Relaxed structures: Rb2H2SeO2Cl4

One point defect at a time was put into Rb2H2SeO2Cl4: H vacancy (site 1 of 2); H interstitial; Li interstitial. The perfect cell has 44 atoms. Its lattice was held, and the atoms relaxed.

Rb2H2SeO2Cl4 (Cmc21), relaxed in PBEsol:
{"group": "Cmc2_1", "cell": {"a": 10.438, "b": 9.757, "c": 9.222}, "sites": [["Cl", "4a", 0, 0.2385, 0.7078], ["Cl", "4a", 0, 0.2611, 0.2976], ["Cl", "8b", 0.2358, 0.0044, 0.2483], ["H", "4a", 0, 0.4595, 0.4283], ["H", "4a", 0, 0.4853, 0.593], ["O", "4a", 0, 0.048, 0.0464], ["O", "4a", 0, 0.4661, 0.0002], ["Rb", "8b", 0.2115, 0.2614, 0.9977], ["Se", "4a", 0, 0.0129, 0.2192]]}

A neutral H vacancy (site 1 of 2) in Rb2H2SeO2Cl4 (Cmc21), 44-atom cell, spin-polarized, relaxed in PBEsol:
43
Lattice="0 9.7568 0 -10.4379 0 0 5.2189 -4.8784 9.222" pbc="T T T"
Rb -8.179 2.36 0.002
Rb -2.259 2.36 0.002
O -5.219 5.209 0.003
H 0 -0.145 0.786
H -5.219 4.579 0.758
Cl 0 7.389 1.777
Cl -5.219 2.561 1.865
Cl -7.69 0.034 2.258
Cl -2.748 0.034 2.258
Cl -7.981 4.937 2.278
Cl -2.457 4.937 2.278
Se 0 5.018 2.53
Se -5.219 0.124 2.555
Cl 0 2.518 2.626
Cl -5.219 7.457 2.655
H 0 0.311 3.778
O 0 5.354 4.126
O -5.219 0.449 4.153
Rb -2.194 -2.313 4.549
Rb 2.194 -2.313 4.549
O 0 -0.271 4.566
Rb -7.539 2.511 4.556
Rb -2.899 2.511 4.556
H 0 0.367 5.312
O -5.219 3.843 5.293
H -5.219 4.671 5.819
Cl -5.219 -2.394 6.391
Cl 0 2.391 6.467
Cl -2.764 -0.023 6.877
Cl 2.764 -0.023 6.877
Cl -2.451 4.898 6.883
Cl 2.451 4.898 6.883
Se -5.219 -0.13 7.121
Se 0 4.819 7.163
Cl 0 -2.468 7.251
Cl -5.219 2.549 7.284
H 0 -0.257 8.443
H -5.219 4.593 8.484
O -5.219 -0.408 8.726
O 0 4.489 8.759
O -5.219 -4.483 9.191
Rb -2.179 2.354 9.194
Rb 2.179 2.354 9.194

A neutral H vacancy (site 1 of 2) in Rb2H2SeO2Cl4 (Cmc21), 44-atom cell, spin-polarized, relaxed in r2SCAN:
43
Lattice="0 9.9807 0 -10.4403 0 0 5.2202 -4.9904 9.2325" pbc="T T T"
Rb -8.167 2.427 0
Rb -2.273 2.427 0
O -5.22 5.398 0.026
H 0 -0.094 0.785
H -5.22 4.817 0.8
Cl 0 7.517 1.815
Cl -5.22 2.559 1.879
Cl -7.711 0.027 2.263
Cl -2.729 0.027 2.263
Cl -7.963 5.039 2.286
Cl -2.477 5.039 2.286
Se 0 5.118 2.54
Se -5.22 0.111 2.557
Cl 0 2.599 2.627
Cl -5.22 7.641 2.658
H 0 0.2 3.801
O -5.22 0.423 4.143
O 0 5.434 4.125
Rb -2.227 -2.401 4.563
Rb 2.227 -2.401 4.563
O 0 -0.361 4.587
Rb -7.555 2.54 4.568
Rb -2.885 2.54 4.568
O -5.22 4.062 5.148
H 0 0.266 5.322
H -5.22 4.824 5.75
Cl -5.22 -2.427 6.454
Cl 0 2.478 6.482
Cl -2.744 -0.029 6.885
Cl 2.744 -0.029 6.885
Cl -2.472 5.003 6.895
Cl 2.472 5.003 6.895
Se -5.22 -0.114 7.134
Cl -5.22 2.56 7.219
Se 0 4.925 7.173
Cl 0 -2.568 7.262
H 0 -0.2 8.508
H -5.22 4.749 8.507
O -5.22 -0.362 8.729
O 0 4.606 8.756
O -5.22 -4.562 9.205
Rb -2.226 2.424 9.198
Rb 2.226 2.424 9.198

A neutral H interstitial in Rb2H2SeO2Cl4 (Cmc21), 44-atom cell, spin-polarized, relaxed in PBEsol:
45
Lattice="0 9.7568 0 -10.4379 0 0 5.2189 -4.8784 9.222" pbc="T T T"
O -10.36 0.371 0.019
Rb -2.131 2.288 0.088
Rb -3.102 7.088 0.052
H 0.074 9.325 0.579
H -5.198 4.389 0.682
Cl -5.177 2.434 1.881
Cl -0.014 7.4 1.923
Cl -7.637 -0.008 2.267
Cl -2.413 4.82 2.31
Cl -7.925 5.009 2.389
Cl 0.236 2.512 2.483
Cl -2.664 -0.058 2.594
Se 0.05 5.051 2.575
Se -5.294 0.051 2.683
Cl -5.277 7.356 2.82
H 0.152 0.871 3.533
H -1.091 -0.029 3.835
H -5.424 5.093 3.839
O -0.16 0.16 4.19
O 0.007 5.296 4.18
O -5.368 0.439 4.263
Rb -3.136 2.628 4.744
O -5.305 4.589 4.67
Rb 2.161 -2.36 4.761
Rb -7.524 2.612 4.765
Rb -2.495 7.046 4.796
H -0.212 0.781 5.146
H -5.349 5.287 5.365
Cl -0.109 1.962 6.292
Cl -5.339 -2.601 6.533
Cl -2.874 -0.05 6.748
Cl -0.161 -2.046 6.957
Cl 2.703 -0.067 7.01
Cl 2.331 4.874 7.145
Se -5.289 -0.119 7.19
Cl -2.589 4.797 7.197
Cl -5.306 2.308 7.323
Se -0.056 4.849 7.569
H -0.019 -0.365 8.364
H -4.784 4.939 8.384
O -5.186 -0.448 8.787
O -0.034 4.073 9.044
Rb -2.159 2.151 9.133
Rb -2.824 -2.378 9.176
O -0.043 0.181 9.192

A neutral Li interstitial in Rb2H2SeO2Cl4 (Cmc21), 44-atom cell, spin-polarized, relaxed in PBEsol:
45
Lattice="0 9.7568 0 -10.4379 0 0 5.2189 -4.8784 9.222" pbc="T T T"
Rb -8.356 2.257 0
Rb -3.031 7.198 0.006
O -0.139 0.336 0.051
Rb -2.301 2.421 0.052
H -5.255 4.412 0.514
H -0.047 -0.286 0.8
Cl -5.437 2.513 1.849
Cl -0.072 7.282 1.821
Cl -7.889 -0.096 2.24
Cl -8.114 4.782 2.223
Cl -2.942 0.095 2.346
Cl -2.587 4.981 2.397
Se -5.369 0.096 2.552
Se -0.112 4.983 2.615
Cl -5.28 7.387 2.616
Cl -0.253 2.44 2.875
H 1 -0.256 3.751
H -5.43 5.339 3.794
O -5.453 0.425 4.142
O -0.023 5.356 4.199
O 0.399 -0.391 4.524
Rb -3.572 2.754 4.547
Rb -2.2 -2.333 4.638
O -5.6 4.811 4.603
Rb 2.487 7.076 4.637
Rb -7.544 2.549 4.704
Li -0.727 1.087 4.867
H 0.99 -0.352 5.34
H -5.387 5.437 5.334
Cl -2.408 0.347 6.235
Cl -5.079 -2.503 6.533
Cl 0.213 2.437 6.551
Cl 2.223 -0.24 6.876
Cl -2.538 4.743 6.883
Cl 2.402 4.962 7.075
Se -5.228 -0.117 7.309
Se -0.089 4.829 7.26
Cl -0.25 -2.542 7.39
Cl -5.39 2.352 7.357
H 0.384 -0.016 8.306
H -5.383 4.626 8.491
O -0.136 4.447 8.846
O -5.374 -0.474 8.925
Rb -2.218 2.146 9.023
O 0.019 0.323 9.157

A neutral Li interstitial in Rb2H2SeO2Cl4 (Cmc21), 44-atom cell, spin-polarized, relaxed in r2SCAN:
45
Lattice="0 9.9807 0 -10.4403 0 0 5.2202 -4.9904 9.2325" pbc="T T T"
Rb -8.321 2.363 0.002
Rb -2.338 2.509 0.029
O -0.136 0.44 0.066
H -5.302 4.573 0.523
H -0.055 -0.118 0.849
Cl -0.064 7.383 1.838
Cl -5.4 2.531 1.867
Cl -7.876 -0.096 2.224
Cl -8.093 4.908 2.242
Cl -2.894 0.071 2.321
Cl -2.605 5.077 2.405
Se -5.328 0.079 2.554
Se -0.105 5.09 2.63
Cl -5.259 7.586 2.627
Cl -0.235 2.484 2.888
H 0.936 -0.311 3.73
H -5.368 5.36 3.829
O -5.403 0.397 4.132
O -0.027 5.448 4.202
O 0.343 -0.438 4.491
Rb -2.223 -2.393 4.631
Rb -3.5 2.773 4.575
O -5.562 4.848 4.626
Rb -7.537 2.562 4.697
Rb 2.497 7.251 4.657
Li -0.71 1.093 4.873
H 0.928 -0.402 5.29
H -5.353 5.453 5.354
Cl -2.338 0.3 6.279
Cl -5.107 -2.51 6.547
Cl 0.159 2.534 6.548
Cl 2.207 -0.197 6.834
Cl -2.553 4.904 6.885
Cl 2.431 5.044 7.077
Se -5.225 -0.112 7.326
Se -0.078 4.953 7.256
Cl -0.186 -2.625 7.373
Cl -5.362 2.389 7.371
H 0.214 0.018 8.314
H -5.39 4.807 8.562
O -0.131 4.584 8.828
O 5.041 -0.453 8.927
Rb -2.272 2.261 9.057
O -0.07 0.357 9.177
Rb 2.184 2.331 9.207
